Relaxed structures from a DFT study of Na on Zr's site in Pb2ZrTiO6 (R3m)

They can include metastable forms and reference structures, such as a clean host or a free molecule. Learned potentials proposed many of the starting structures, and made any amorphous part.

A periodic cell (NaO36Pb12Ti6Zr5, charge -2, net moment 1 μB), relaxed in HSE06:
60
Lattice="5.7339 -6.621 -4.7477 -2.867 8.2762 -4.7477 5.7339 6.621 4.7477" pbc="T T T"
O 3.067 0.174 -7.756
O 4.184 2.54 -7.45
Ti 2.87 1.674 -6.181
O 4.317 0.849 -5.321
O 4.31 5.752 -5.286
O 7.183 5.803 -5.343
O 5.676 -1.727 -5.206
O 2.767 3.26 -5.249
O 1.355 5.853 -5.193
Pb 5.794 3.366 -4.737
Pb 2.913 8.304 -4.683
Zr 5.656 -0.01 -3.855
Zr 2.832 4.931 -3.871
Zr 8.634 5.018 -3.907
O 5.832 1.787 -2.94
O 4.407 4.077 -2.934
O 7.111 4.181 -2.912
O 3.057 6.651 -2.862
O 7.291 9.021 -2.917
O 4.24 9.132 -2.873
O 4.105 -0.771 -2.799
O 7.173 -0.798 -2.85
O 1.369 4.076 -2.776
O 1.602 8.801 -2.787
Pb 6.168 -3.442 -2.54
Pb 5.592 6.572 -2.45
Pb 0.056 6.974 -2.497
Pb 8.522 1.586 -2.443
Pb 2.771 1.645 -2.235
Ti 2.922 -1.777 -1.539
Ti 8.635 -1.68 -1.48
Ti 5.71 3.293 -1.522
Ti -0.091 3.399 -1.512
Ti 2.821 8.288 -1.474
O 4.366 2.441 -0.701
O 4.301 12.215 -0.688
O 2.519 -0.15 -0.587
O 8.474 0.031 -0.579
O 9.963 2.471 -0.644
O 7.167 2.56 -0.563
O 5.663 4.965 -0.619
O 7.221 7.34 -0.604
O 4.378 7.478 -0.605
O 1.222 2.382 -0.548
O 1.479 7.346 -0.538
O 2.837 9.885 -0.526
Pb 8.473 4.947 -0.042
Pb 5.696 9.882 -0.005
Pb 2.784 4.938 0.055
Pb 0.409 0.268 0.156
Zr 8.669 1.633 0.834
Zr 5.686 6.614 0.846
Na 3.037 1.724 0.904
O 8.637 3.402 1.836
O 7.116 5.558 1.79
O 5.746 8.351 1.815
O 4.388 10.697 1.841
O 2.73 3.598 1.934
O 4.147 5.824 1.874
Pb 5.827 3.313 2.28

A periodic cell (NaO36Pb12Ti6Zr5, net moment 1 μB), relaxed in HSE06:
60
Lattice="5.7339 -6.621 -4.7477 -2.867 8.2762 -4.7477 5.7339 6.621 4.7477" pbc="T T T"
O 3.968 2.507 -7.499
Ti 2.956 1.702 -6.207
O 5.588 -1.64 -5.361
O 4.354 5.623 -5.425
O 1.462 5.769 -5.391
O 7.115 5.806 -5.338
O 4.272 0.837 -5.235
O 2.687 3.287 -5.21
Pb 2.967 -1.581 -4.836
Pb 0.154 3.371 -4.83
Pb 5.772 -6.39 -4.672
Pb 5.705 3.362 -4.705
Zr 8.604 5.034 -3.97
Zr 5.786 -0.025 -3.884
Zr 2.897 5.065 -3.903
O 2.678 6.815 -2.961
O 7.263 -1.162 -2.936
O 4.249 -0.931 -2.897
O 5.821 1.675 -2.868
O 7.056 4.101 -2.906
O 1.239 4.275 -2.924
O 7.052 8.981 -2.854
O 4.303 4.083 -2.831
O 8.479 6.687 -2.825
O 4.078 9.132 -2.822
O 1.418 9.109 -2.687
Pb 8.59 2.005 -2.591
Pb 5.69 -3.306 -2.452
Pb 0.124 6.528 -2.456
Pb 6.021 6.743 -2.503
Pb 2.906 1.778 -2.326
O 1.052 10.319 -2.342
Ti 2.914 -1.62 -1.525
Ti -0.07 3.321 -1.52
Ti 5.739 3.38 -1.47
Ti 2.996 8.281 -1.46
Ti 8.592 -1.503 -1.447
O 1.325 2.538 -0.723
O 2.984 -0.071 -0.639
O 4.417 2.421 -0.631
O 7.177 2.518 -0.597
O 1.485 7.246 -0.581
O 4.324 12.378 -0.561
O 8.486 -0.03 -0.521
O 10.025 2.437 -0.529
O 5.729 4.928 -0.501
O 4.236 7.279 -0.547
O 7.093 7.408 -0.541
O 2.836 9.74 -0.384
Pb 5.484 0.242 -0.208
Pb 2.929 5.185 -0.19
Na 2.685 1.704 0.707
Zr 8.502 1.688 0.857
Zr 5.752 6.671 0.868
O 8.555 3.414 1.836
O 4.185 5.542 1.834
O 5.649 8.417 1.812
O 7.177 5.72 1.929
O 4.215 10.682 1.921
Pb 5.919 3.639 2.203

A periodic cell (NaO36Pb12Ti6Zr5, charge +2, net moment 1 μB), relaxed in HSE06:
60
Lattice="5.7339 -6.621 -4.7477 -2.867 8.2762 -4.7477 5.7339 6.621 4.7477" pbc="T T T"
O 3.887 2.515 -7.605
Ti 2.879 1.755 -6.281
O 5.494 -1.534 -5.426
O 1.587 5.867 -5.444
O 2.661 3.309 -5.259
O 4.529 5.379 -5.292
O 4.541 1.313 -5.241
O 7.274 6.062 -5.216
Pb 0.068 3.28 -4.826
Pb 5.38 3.27 -4.516
Zr 8.638 4.968 -3.995
Zr 5.812 -0.083 -3.892
Zr 2.759 5.089 -3.915
O 6.906 4.074 -3.17
O 4.179 -0.839 -2.972
O 1.16 4.331 -2.951
O 2.723 6.884 -2.994
O 3.96 9.202 -3.009
O 7.19 -1.247 -2.931
O 5.839 1.713 -2.916
O 4.19 3.95 -2.861
O 7.019 8.858 -2.754
O 8.694 6.577 -2.733
Pb 8.649 1.861 -2.574
Pb 5.794 -3.375 -2.511
Pb -0.016 6.595 -2.459
Pb 6.063 6.601 -2.481
O 0.478 11.243 -2.421
Pb 2.871 1.665 -2.322
O 0.522 10.097 -1.857
Ti 2.945 -1.643 -1.546
Ti -0.036 3.304 -1.528
Ti 8.724 -1.615 -1.419
Ti 5.747 3.275 -1.435
Ti 3.043 8.192 -1.448
O 7.275 2.528 -0.669
O 1.416 2.729 -0.673
O 2.764 -0.116 -0.643
O 4.505 2.352 -0.564
O 5.74 4.905 -0.567
O 1.61 7.267 -0.574
O 4.395 7.412 -0.602
O 2.882 9.826 -0.61
O 8.349 -0.091 -0.534
O 10.104 2.359 -0.517
O 7.253 7.286 -0.497
O 4.433 12.279 -0.529
Pb 5.825 0.128 -0.226
Pb 0.225 0.075 -0.081
Pb 2.898 5.036 -0.135
Pb 8.619 4.986 -0.116
Na 2.812 1.586 0.707
Zr 8.636 1.608 0.829
Zr 5.79 6.58 0.889
O 4.131 5.626 1.829
O 8.569 3.322 1.852
O 7.188 5.599 1.909
O 5.796 8.346 1.883
O 4.172 10.508 1.893
Pb 6.104 3.328 2.191

A periodic cell (NaO36Pb12Ti6Zr5, charge +3), relaxed in HSE06:
60
Lattice="5.7339 -6.621 -4.7477 -2.867 8.2762 -4.7477 5.7339 6.621 4.7477" pbc="T T T"
O 4.141 1.944 -7.482
O 1.605 2.726 -7.528
Ti 2.893 1.722 -6.189
O 7.05 5.446 -5.401
O 4.184 6.088 -5.36
O 1.302 5.59 -5.334
O 4.125 0.523 -5.209
O 3.072 3.275 -5.194
Pb 0.085 3.325 -4.933
Pb 5.733 3.414 -4.906
Zr 5.658 0.068 -3.862
Zr 2.806 5.083 -3.891
Zr 8.595 4.896 -3.837
O 7.596 -0.634 -3.088
O 4.679 4.847 -3
O 4.388 -1.17 -2.864
O 1.69 -0.726 -2.912
O 7.16 3.782 -2.929
O 1.51 3.964 -2.868
O 7.869 6.582 -2.87
O 2.447 6.878 -2.916
O 4.727 8.334 -2.854
O 8.199 -3.135 -2.807
O 5.419 1.758 -2.777
O 2.251 9.629 -2.841
O -1.304 4.38 -2.693
Pb 8.593 1.585 -2.574
Pb 5.742 -3.36 -2.55
Pb -0.008 6.573 -2.464
Pb 2.779 1.765 -2.342
Pb 5.779 6.591 -2.279
Pb 2.931 11.554 -2.253
Ti 5.846 3.355 -1.565
Ti 8.539 -1.714 -1.494
Ti 2.907 -1.587 -1.51
Ti -0.067 3.194 -1.539
Ti 2.857 8.178 -1.41
O 4.004 3.235 -0.787
O 8.84 0.016 -0.707
O 6.136 5.082 -0.716
O 3.062 -0.126 -0.568
O 1.279 2.427 -0.573
O 6.907 7.642 -0.573
O 1.289 7.775 -0.567
O 4.086 12.577 -0.574
O 6.939 2.374 -0.54
O 0.519 4.982 -0.501
O 4.073 7.05 -0.505
O 9.977 2.675 -0.444
O 3.207 9.855 -0.447
Pb 8.606 4.969 -0.112
Pb 0.194 0.056 -0.004
Pb 5.659 0.083 -0.028
Pb 2.558 4.49 0.102
Zr 8.659 1.528 0.826
Zr 5.778 6.544 0.901
Na 2.958 1.524 1.043
O 4.698 5.016 1.772
O 7.912 3.121 1.939
O 5.487 8.305 1.957

A periodic cell (NaO36Pb12Ti6Zr5, charge +1), relaxed in HSE06:
60
Lattice="5.7339 -6.621 -4.7477 -2.867 8.2762 -4.7477 5.7339 6.621 4.7477" pbc="T T T"
O 3.31 0.292 -7.68
O 3.474 3.032 -7.586
Pb 2.823 4.993 -6.998
Ti 2.856 1.609 -6.211
O 4.383 5.407 -5.41
O 5.475 -1.615 -5.35
O 4.399 1.081 -5.324
O 1.645 5.961 -5.346
O 7.256 6.043 -5.288
O 2.541 3.237 -5.22
Pb 5.768 3.326 -4.806
Zr 5.684 -0.01 -3.885
Zr 8.682 5.142 -3.92
Zr 2.926 4.871 -3.836
O 3.598 -3.424 -2.884
O 6.767 -1.482 -2.908
O 4.055 -0.65 -2.908
O 4.307 3.78 -2.902
O 6.87 4.792 -2.876
O 3.639 6.6 -2.905
O 6.742 8.34 -2.878
O 4.102 9.397 -2.853
O 6.041 1.748 -2.839
O 1.28 4.347 -2.834
O 1.61 8.559 -2.731
Pb 8.671 1.614 -2.517
Pb 0.05 6.571 -2.479
Pb 2.842 1.686 -2.296
Pb 5.712 6.559 -2.223
Ti 8.7 -1.752 -1.519
Ti 2.846 -1.603 -1.522
Ti 5.715 3.236 -1.473
Ti -0.052 3.349 -1.507
Ti 2.831 8.308 -1.395
O 8.275 0.023 -0.684
O 2.688 -0.131 -0.571
O 10.105 2.29 -0.634
O 1.382 2.655 -0.632
O 5.48 5.011 -0.606
O 7.324 7.152 -0.579
O 4.565 7.63 -0.613
O 4.448 12.232 -0.604
O 4.488 2.383 -0.545
O 7.257 2.733 -0.503
O 2.67 9.927 -0.464
O 1.653 7.227 -0.404
Pb 0.149 0.267 -0.104
Pb 8.618 4.896 -0.108
Pb 5.713 9.922 -0.097
Pb 5.633 0.034 -0.003
Pb 2.799 4.676 -0.012
Zr 8.559 1.507 0.786
Zr 5.717 6.583 0.933
Na 2.815 1.576 1.045
O 7.154 5.427 1.848
O 5.896 8.366 1.834
O 4.03 6.025 1.878
O 4.236 10.661 1.876
O 3.221 3.551 1.956
Pb 5.649 3.201 2.186

A periodic cell (NaO36Pb12Ti6Zr5, charge -1), relaxed in HSE06:
60
Lattice="5.7339 -6.621 -4.7477 -2.867 8.2762 -4.7477 5.7339 6.621 4.7477" pbc="T T T"
O 3.952 2.542 -7.571
Pb 3.008 4.813 -7.208
Ti 2.896 1.681 -6.26
O 4.415 1.02 -5.348
O 2.606 3.317 -5.339
O 7.243 5.912 -5.254
O 1.476 6.007 -5.29
O 5.54 -1.677 -5.171
O 4.412 5.626 -5.186
Pb 2.864 -1.561 -4.812
Pb 5.702 3.304 -4.789
Zr 2.756 4.969 -3.855
Zr 5.76 0.07 -3.85
Zr 8.593 4.93 -3.836
O 3.244 -3.138 -2.896
O 3.915 -0.205 -2.908
O 0.765 1.637 -2.935
O 6.049 1.817 -2.916
O 3.909 3.505 -2.898
O 6.874 4.3 -2.883
O 1.105 4.399 -2.886
O 8.775 6.654 -2.872
O 7.097 -0.922 -2.756
O 3.12 6.593 -2.753
O 1.574 8.77 -2.776
O 7.077 8.893 -2.813
O 4.199 9.226 -2.828
Pb 5.759 6.73 -2.482
Pb 0.031 6.92 -2.52
Pb 8.658 1.479 -2.449
Pb 2.857 1.652 -2.089
Ti 2.786 -1.757 -1.505
Ti 5.821 3.264 -1.484
Ti -0.018 3.465 -1.469
Ti 2.85 8.267 -1.459
Ti 8.596 -1.699 -1.416
O 2.526 -0.051 -0.698
O 4.482 2.193 -0.685
O 1.567 2.779 -0.693
O 10.212 2.325 -0.585
O 5.47 4.892 -0.577
O 7.279 7.18 -0.63
O 8.463 0.043 -0.513
O 7.227 2.673 -0.503
O 1.524 7.316 -0.504
O 4.443 7.639 -0.469
O 2.687 9.907 -0.52
O 4.404 12.225 -0.537
Pb 5.745 9.867 -0.072
Pb 0.092 0.055 -0.031
Pb 5.669 0.054 0.029
Pb 2.867 4.874 0.026
Zr 5.796 6.547 0.833
Na 2.876 1.681 0.936
Zr 8.633 1.67 0.881
O 7.11 5.354 1.793
O 4.276 10.426 1.883
O 3.057 3.624 1.983
O 4.205 6.035 1.954
Pb 5.514 3.232 2.3

A periodic cell (NaO36Pb12Ti6Zr5, charge -1), relaxed in DD-RSH-CAM:
60
Lattice="5.7339 -6.621 -4.7477 -2.867 8.2762 -4.7477 5.7339 6.621 4.7477" pbc="T T T"
Pb 2.943 1.711 -9.353
O 3.92 2.473 -7.431
Pb 3.161 4.811 -7.16
Ti 2.912 1.644 -6.127
O 5.747 -1.633 -5.337
O 1.383 5.744 -5.264
O 4.187 0.813 -5.194
O 2.736 3.297 -5.166
O 4.262 5.801 -5.24
O 7.117 5.842 -5.224
Pb 5.955 3.139 -4.842
Pb 0.241 3.324 -4.765
Pb 2.847 -1.658 -4.694
Zr 5.7 -0.038 -3.89
Zr 8.684 4.941 -3.915
Zr 2.98 4.952 -3.815
O 4.239 -0.942 -2.853
O 7.25 -0.755 -2.878
O 5.829 1.759 -2.941
O 7.047 4.124 -2.93
O 1.291 4.256 -2.882
O 2.657 6.838 -2.895
O 7.038 8.944 -2.851
O 8.466 6.658 -2.818
O 4.067 9.062 -2.849
O 4.323 4.086 -2.682
Pb 0.189 6.372 -2.491
Pb 6.068 6.703 -2.508
Pb 8.471 1.44 -2.434
Pb 2.755 1.508 -2.222
Ti 5.868 3.445 -1.594
Ti 2.926 -1.721 -1.454
Ti 8.673 -1.712 -1.485
Ti -0.099 3.244 -1.487
Ti 3.018 8.178 -1.451
O 7.189 2.496 -0.655
O 1.331 7.596 -0.698
O 2.677 9.916 -0.656
O 2.861 -0.119 -0.612
O 8.465 0.02 -0.56
O 1.371 2.595 -0.612
O 7.071 7.47 -0.552
O 10.052 2.447 -0.487
O 4.369 2.552 -0.547
O 5.861 4.944 -0.521
O 4.232 7.436 -0.466
O 4.304 12.384 -0.504
Pb 5.793 -0.115 -0.208
Pb 2.755 4.603 0.027
O 4.813 1.84 0.603
Zr 8.521 1.64 0.867
Zr 5.716 6.601 0.909
Na 2.739 1.53 0.959
O 8.442 3.385 1.864
O 7.256 5.783 1.866
O 5.805 8.395 1.895
O 4.348 10.697 1.91
O 2.692 3.524 2.016
O 4.239 5.745 1.98
Pb 5.822 3.347 2.251

A periodic cell (NaO36Pb12Ti6Zr5, charge -2, net moment 1 μB), relaxed in DD-RSH-CAM:
60
Lattice="5.7339 -6.621 -4.7477 -2.867 8.2762 -4.7477 5.7339 6.621 4.7477" pbc="T T T"
O 4.212 2.482 -7.459
Ti 2.865 1.663 -6.19
O 4.295 0.831 -5.315
O 2.828 3.276 -5.284
O 4.306 5.791 -5.288
O 7.174 5.794 -5.332
O 5.702 -1.722 -5.231
O 1.34 5.818 -5.214
Pb 5.779 3.351 -4.713
Pb 2.909 8.304 -4.656
Zr 5.648 -0.02 -3.856
Zr 2.828 4.933 -3.878
Zr 8.629 5.017 -3.902
O 8.749 6.779 -2.98
O 7.185 -0.775 -2.866
O 5.782 1.776 -2.937
O 4.423 4.106 -2.944
O 7.124 4.126 -2.928
O 3.029 6.642 -2.867
O 4.272 9.082 -2.896
O 7.327 9.058 -2.943
O 4.117 -0.824 -2.812
O 1.383 4.026 -2.805
O 1.633 8.819 -2.789
Pb 6.174 -3.447 -2.506
Pb 0.05 7.011 -2.468
Pb 8.502 1.595 -2.43
Pb 5.577 6.563 -2.434
Pb 2.773 1.666 -2.212
Ti 2.92 -1.778 -1.541
Ti 8.647 -1.676 -1.472
Ti 5.711 3.292 -1.524
Ti -0.105 3.399 -1.514
Ti 2.828 8.284 -1.467
O 4.342 2.493 -0.703
O 4.282 12.26 -0.678
O 2.545 -0.151 -0.597
O 8.527 0.042 -0.597
O 1.188 2.356 -0.569
O 7.14 2.515 -0.581
O 9.934 2.529 -0.645
O 5.714 4.962 -0.631
O 4.348 7.43 -0.613
O 7.196 7.398 -0.601
O 2.887 9.89 -0.551
O 1.461 7.395 -0.539
Pb 8.475 4.947 -0.019
Pb 5.71 9.89 0.027
Pb 2.788 4.944 0.09
Pb 0.438 0.253 0.159
Zr 8.68 1.629 0.83
Zr 5.683 6.616 0.848
Na 3.051 1.739 0.92
O 8.568 3.396 1.837
O 7.128 5.599 1.787
O 5.69 8.351 1.809
O 4.407 10.722 1.832
O 4.165 5.787 1.864
O 2.715 3.602 1.952
Pb 5.845 3.304 2.31

A periodic cell (NaO36Pb12Ti6Zr5, charge -3), relaxed in DD-RSH-CAM:
60
Lattice="5.7339 -6.621 -4.7477 -2.867 8.2762 -4.7477 5.7339 6.621 4.7477" pbc="T T T"
O 4.128 2.414 -7.547
Pb 3.296 4.76 -7.249
Ti 2.82 1.644 -6.242
O 4.32 0.86 -5.325
O 2.881 3.297 -5.312
O 4.317 5.793 -5.294
O 7.167 5.8 -5.318
O 5.707 -1.702 -5.249
O 1.381 5.821 -5.243
Pb 5.738 3.324 -4.712
Pb 2.853 8.323 -4.653
Zr 5.687 -0.024 -3.884
Zr 2.821 4.943 -3.896
Zr 8.612 5.028 -3.862
O 4.144 -0.868 -2.876
O 7.212 -0.777 -2.862
O 5.778 1.767 -2.933
O 1.347 4.058 -2.866
O 4.408 4.097 -2.939
O 7.096 4.1 -2.938
O 3.043 6.649 -2.871
O 4.226 9.086 -2.912
O 8.659 6.699 -2.835
O 1.593 8.808 -2.784
O 7.214 9.035 -2.803
Pb -0.038 7.057 -2.486
Pb 8.524 1.591 -2.393
Pb 5.563 6.595 -2.432
Pb 2.832 1.683 -2.218
Ti 2.942 -1.714 -1.52
Ti 8.636 -1.682 -1.469
Ti 5.738 3.308 -1.528
Ti -0.054 3.386 -1.499
Ti 2.817 8.288 -1.47
O 4.376 2.505 -0.685
O 2.705 -0.118 -0.649
O 8.546 0.037 -0.586
O 1.289 2.456 -0.629
O 7.17 2.515 -0.608
O 10.006 2.487 -0.585
O 5.715 4.971 -0.633
O 4.351 7.448 -0.612
O 2.895 9.9 -0.571
O 4.282 12.338 -0.623
O 1.465 7.41 -0.538
O 7.199 7.413 -0.531
Pb 0.329 0.197 -0.035
Pb 8.529 4.952 0.012
Pb 5.689 9.896 0.04
Pb 2.816 4.89 0.099
Zr 5.701 6.622 0.849
Zr 8.68 1.618 0.87
Na 2.996 1.707 0.883
O 8.527 3.391 1.839
O 7.148 5.628 1.812
O 5.69 8.352 1.829
O 4.378 10.695 1.842
O 4.182 5.755 1.86
O 2.708 3.572 1.962
Pb 5.873 3.334 2.345

A periodic cell (NaO36Pb12Ti6Zr5, charge +1), relaxed in DD-RSH-CAM:
60
Lattice="5.7339 -6.621 -4.7477 -2.867 8.2762 -4.7477 5.7339 6.621 4.7477" pbc="T T T"
O 4.032 2.451 -7.44
Pb 2.893 4.775 -7.136
Ti 2.969 1.649 -6.18
O 5.613 -1.627 -5.393
O 1.381 5.656 -5.423
O 4.365 5.666 -5.426
O 2.738 3.302 -5.25
O 7.176 5.82 -5.34
O 4.188 0.779 -5.182
Pb 3.011 -1.651 -4.927
Pb 5.793 3.239 -4.766
Pb 0.124 3.432 -4.813
Pb 5.81 -6.365 -4.626
Zr 5.796 -0.079 -3.903
Zr 2.919 5.043 -3.893
Zr 8.57 5.04 -3.867
O 4.198 -1.087 -2.954
O 5.788 1.643 -2.959
O 7.359 -1.06 -2.936
O 7.091 4.002 -2.889
O 4.353 4.094 -2.884
O 1.286 4.202 -2.914
O 2.624 6.771 -2.929
O 7.114 9.1 -2.915
O 8.42 6.703 -2.756
O 1.774 9.334 -2.832
O 4.336 8.888 -2.676
O 1.559 10.684 -2.662
Pb 8.515 1.969 -2.576
Pb 0.203 6.536 -2.477
Pb 5.921 6.891 -2.528
Pb 2.826 1.803 -2.307
Ti 2.977 -1.621 -1.572
Ti -0.097 3.31 -1.511
Ti 5.707 3.405 -1.509
Ti 2.965 8.305 -1.456
Ti 8.563 -1.508 -1.431
O 4.346 2.423 -0.757
O 3.018 -0.108 -0.666
O 1.244 2.481 -0.654
O 7.061 2.387 -0.609
O 1.38 7.354 -0.62
O 4.239 12.397 -0.552
O 8.554 -0.029 -0.523
O 9.903 2.617 -0.499
O 5.723 4.894 -0.493
O 7.006 7.509 -0.547
O 4.114 7.201 -0.444
O 2.847 9.75 -0.393
Pb 5.441 0.348 -0.22
Pb 2.996 5.111 -0.182
Na 2.766 1.693 0.809
Zr 8.429 1.682 0.849
Zr 5.734 6.735 0.815
O 4.272 5.331 1.84
O 8.088 3.392 1.855
O 5.567 8.393 1.877
O 4.247 10.717 1.911
O 7.045 5.713 2.003
Pb 5.898 3.909 2.436

A periodic cell (NaO36Pb12Ti6Zr5, net moment 1 μB), relaxed in DD-RSH-CAM:
60
Lattice="5.7339 -6.621 -4.7477 -2.867 8.2762 -4.7477 5.7339 6.621 4.7477" pbc="T T T"
O 3.963 2.467 -7.494
Ti 2.955 1.692 -6.198
O 5.605 -1.641 -5.374
O 4.351 5.662 -5.422
O 1.459 5.759 -5.392
O 7.11 5.81 -5.349
O 4.26 0.822 -5.239
O 2.704 3.291 -5.235
Pb 2.976 -1.596 -4.822
Pb 0.159 3.371 -4.804
Pb 5.711 3.356 -4.687
Pb 5.757 -6.381 -4.641
Zr 8.601 5.035 -3.969
Zr 5.784 -0.025 -3.879
Zr 2.903 5.065 -3.893
O 7.278 -1.123 -2.927
O 4.253 -0.962 -2.917
O 5.809 1.674 -2.88
O 7.07 4.079 -2.91
O 1.251 4.259 -2.933
O 2.683 6.801 -2.94
O 7.056 8.991 -2.872
O 4.325 4.093 -2.849
O 8.453 6.683 -2.826
O 4.093 9.109 -2.813
O 1.434 9.092 -2.698
Pb 8.581 2.019 -2.56
Pb 6.025 6.749 -2.49
Pb 5.71 -3.314 -2.416
Pb 0.127 6.526 -2.433
O 1.041 10.286 -2.373
Pb 2.892 1.779 -2.294
Ti 2.921 -1.636 -1.534
Ti -0.07 3.321 -1.527
Ti 5.733 3.39 -1.477
Ti 2.996 8.285 -1.455
Ti 8.593 -1.482 -1.439
O 3.012 -0.078 -0.677
O 1.307 2.528 -0.727
O 4.417 2.426 -0.642
O 7.154 2.514 -0.598
O 10.001 2.475 -0.552
O 1.484 7.255 -0.58
O 7.084 7.427 -0.552
O 4.316 12.397 -0.575
O 8.503 -0.015 -0.522
O 5.729 4.93 -0.51
O 4.226 7.285 -0.533
O 2.839 9.751 -0.405
Pb 5.47 0.252 -0.199
Pb 2.934 5.205 -0.164
Na 2.667 1.659 0.699
Zr 8.485 1.688 0.86
Zr 5.76 6.676 0.867
O 8.545 3.413 1.835
O 4.194 5.55 1.842
O 5.645 8.418 1.809
O 7.187 5.709 1.911
O 4.23 10.687 1.895
Pb 5.902 3.655 2.224

A periodic cell (NaO36Pb12Ti6Zr5, charge +2, net moment 1 μB), relaxed in DD-RSH-CAM:
60
Lattice="5.7339 -6.621 -4.7477 -2.867 8.2762 -4.7477 5.7339 6.621 4.7477" pbc="T T T"
O 3.909 2.477 -7.601
Ti 2.888 1.764 -6.285
O 5.536 -1.557 -5.411
O 1.542 5.82 -5.435
O 2.725 3.314 -5.265
O 4.49 5.45 -5.288
O 7.246 6.002 -5.256
O 4.545 1.303 -5.245
Pb 2.907 -1.67 -4.827
Pb 0.077 3.289 -4.797
Pb 5.365 3.243 -4.499
Zr 8.62 4.96 -4.017
Zr 5.811 -0.078 -3.878
Zr 2.77 5.099 -3.907
O 6.908 4.053 -3.183
O 4.2 -0.88 -2.966
O 2.697 6.888 -2.986
O 3.994 9.171 -2.996
O 7.209 -1.201 -2.912
O 5.804 1.72 -2.924
O 4.209 3.967 -2.877
O 1.176 4.306 -2.943
O 8.616 6.588 -2.781
O 7.05 8.911 -2.747
Pb 8.693 1.869 -2.55
Pb 5.818 -3.351 -2.456
Pb 6.104 6.611 -2.47
Pb 0.028 6.576 -2.422
O 0.352 11.271 -2.42
Pb 2.885 1.682 -2.28
O 0.474 10.154 -1.839
Ti 2.931 -1.656 -1.555
Ti -0.029 3.306 -1.535
Ti 8.717 -1.609 -1.417
Ti 5.758 3.281 -1.441
Ti 3.055 8.182 -1.446
O 2.762 -0.136 -0.655
O 7.24 2.494 -0.664
O 1.368 2.639 -0.691
O 4.49 2.368 -0.6
O 10.056 2.402 -0.555
O 5.764 4.906 -0.577
O 1.598 7.27 -0.582
O 4.367 7.373 -0.583
O 2.887 9.807 -0.624
O 4.396 12.287 -0.576
O 8.381 -0.089 -0.521
O 7.239 7.321 -0.504
Pb 5.877 0.152 -0.216
Pb 0.264 0.049 -0.057
Pb 2.931 5.089 -0.099
Na 2.829 1.572 0.715
Zr 8.662 1.599 0.831
Zr 5.809 6.589 0.882
O 8.541 3.335 1.811
O 4.141 5.636 1.827
O 7.198 5.601 1.887
O 5.75 8.357 1.853
O 4.189 10.539 1.867
Pb 6.096 3.317 2.179

A periodic cell (NaO36Pb12Ti6Zr5, charge +3), relaxed in DD-RSH-CAM:
60
Lattice="5.7339 -6.621 -4.7477 -2.867 8.2762 -4.7477 5.7339 6.621 4.7477" pbc="T T T"
O 4.13 1.93 -7.462
O 1.607 2.704 -7.542
Ti 2.886 1.739 -6.164
O 7.029 5.433 -5.403
O 4.179 6.065 -5.391
O 6.162 -1.628 -5.282
O 1.312 5.61 -5.342
O 4.129 0.556 -5.187
O 3.041 3.3 -5.212
Pb 0.114 3.33 -4.9
Pb 5.743 3.441 -4.897
Pb -2.671 8.306 -4.692
Zr 5.642 0.077 -3.855
Zr 2.82 5.117 -3.873
Zr 8.595 4.877 -3.846
Na 0.097 9.753 -3.643
O 7.574 -0.705 -3.122
O 4.694 4.872 -3.016
O 1.714 -0.752 -2.936
O 7.151 3.797 -2.922
O 1.528 3.994 -2.877
O 7.868 6.571 -2.904
O 2.472 6.89 -2.895
O 4.745 8.315 -2.903
O 4.378 -1.151 -2.849
O 5.45 1.76 -2.771
O 2.288 9.638 -2.822
O -1.286 4.343 -2.724
Pb 8.551 1.509 -2.583
Pb 5.722 -3.335 -2.464
Pb 0.019 6.566 -2.419
Pb 2.776 1.791 -2.317
Pb 5.804 6.599 -2.273
Pb 2.955 11.564 -2.253
Ti -0.15 3.183 -1.581
Ti 5.848 3.362 -1.576
Ti 8.545 -1.736 -1.523
Ti 2.904 -1.565 -1.514
Ti 2.878 8.196 -1.388
O 3.981 3.249 -0.815
O 8.794 0.006 -0.745
O 6.12 5.102 -0.723
O 3.024 -0.121 -0.566
O 1.283 2.508 -0.578
O 6.954 7.627 -0.588
O 1.322 7.759 -0.557
O 4.093 12.547 -0.593
O 6.919 2.392 -0.543
O 9.959 2.628 -0.494
O 4.155 7.177 -0.495
O 3.185 9.872 -0.444
Pb 8.588 4.992 -0.084
Pb 5.685 0.098 -0.001
Pb 2.403 4.349 0.064
Zr 8.667 1.523 0.821
Zr 5.777 6.528 0.894
O 4.77 5.044 1.842
O 7.921 3.1 1.915
O 2.513 3.464 1.942
O 5.517 8.317 1.953

A periodic cell (NaO36Pb12Ti6Zr5, charge +1), relaxed in DD-RSH-CAM:
60
Lattice="5.7339 -6.621 -4.7477 -2.867 8.2762 -4.7477 5.7339 6.621 4.7477" pbc="T T T"
O 3.293 0.297 -7.674
O 3.458 3.045 -7.578
Pb 2.817 4.997 -6.987
Ti 2.855 1.61 -6.21
O 5.485 -1.615 -5.367
O 4.378 5.416 -5.427
O 1.636 5.94 -5.369
O 4.387 1.069 -5.331
O 7.254 6.021 -5.302
O 2.557 3.239 -5.223
Pb 5.768 3.321 -4.774
Pb 2.756 8.318 -4.705
Zr 5.672 -0.017 -3.877
Zr 8.686 5.162 -3.916
Zr 2.938 4.868 -3.84
O 3.603 -3.434 -2.903
O 6.758 -1.492 -2.926
O 4.055 -0.679 -2.917
O 4.326 3.8 -2.905
O 6.876 4.806 -2.887
O 3.657 6.585 -2.919
O 6.73 8.332 -2.882
O 4.103 9.384 -2.867
O 6.014 1.75 -2.847
O 1.29 4.334 -2.847
O 1.625 8.566 -2.72
Pb 8.675 1.592 -2.478
Pb 0.051 6.571 -2.455
Pb 2.85 1.687 -2.259
Pb 5.71 6.563 -2.221
Ti 8.703 -1.755 -1.52
Ti 2.844 -1.597 -1.525
Ti 5.717 3.239 -1.476
Ti -0.059 3.354 -1.529
Ti 2.832 8.308 -1.381
O 8.3 0.016 -0.688
O 10.104 2.304 -0.651
O 2.697 -0.123 -0.587
O 4.481 2.401 -0.559
O 1.365 2.653 -0.645
O 5.508 5.017 -0.621
O 7.31 7.164 -0.596
O 4.552 7.61 -0.622
O 4.439 12.25 -0.616
O 7.252 2.71 -0.522
O 2.694 9.926 -0.476
O 1.635 7.244 -0.41
Pb 0.169 0.29 -0.073
Pb 8.609 4.895 -0.082
Pb 5.718 9.925 -0.068
Pb 2.796 4.656 0.011
Zr 8.56 1.499 0.797
Zr 5.712 6.585 0.934
Na 2.82 1.578 1.059
O 7.164 5.447 1.847
O 5.868 8.37 1.822
O 4.045 6.009 1.881
O 4.258 10.685 1.859
O 3.211 3.558 1.955
Pb 5.642 3.191 2.217
